Relaxed structures: MoSi

In MoSi, every Si atom was replaced by Ga or Sn. Each began in the structure of MoSi, and the atoms and the lattice relaxed within its symmetry.

MoGa (P213), unstable to distortion according to a learned potential, relaxed in r2SCAN (VASP):
{"group": "P2_13", "cell": {"a": 4.978}, "sites": [["Ga", "4a", 0.1511, 0.3489, 0.6511], ["Mo", "4a", 0.1417, 0.1417, 0.1417]]}

MoGa (P213), unstable to distortion according to a learned potential, relaxed in PBEsol (VASP):
{"group": "P2_13", "cell": {"a": 4.949}, "sites": [["Ga", "4a", 0.1512, 0.3488, 0.6512], ["Mo", "4a", 0.1426, 0.1426, 0.1426]]}

MoSn (P213), relaxed in r2SCAN (VASP):
{"group": "P2_13", "cell": {"a": 5.294}, "sites": [["Mo", "4a", 0.1389, 0.1389, 0.1389], ["Sn", "4a", 0.1534, 0.3466, 0.6534]]}

MoSn (P213), relaxed in PBEsol (VASP):
{"group": "P2_13", "cell": {"a": 5.257}, "sites": [["Mo", "4a", 0.1397, 0.1397, 0.1397], ["Sn", "4a", 0.1535, 0.3465, 0.6535]]}

MoGa (P213), held on the lattice of MoSi, relaxed in r2SCAN (VASP):
{"group": "P2_13", "cell": {"a": 4.86}, "sites": [["Ga", "4a", 0.1511, 0.3489, 0.6511], ["Mo", "4a", 0.1436, 0.1436, 0.1436]]}

MoGa (P213), held on the lattice of MoSi, relaxed in PBEsol (VASP):
{"group": "P2_13", "cell": {"a": 4.838}, "sites": [["Ga", "4a", 0.1513, 0.3487, 0.6513], ["Mo", "4a", 0.1442, 0.1442, 0.1442]]}
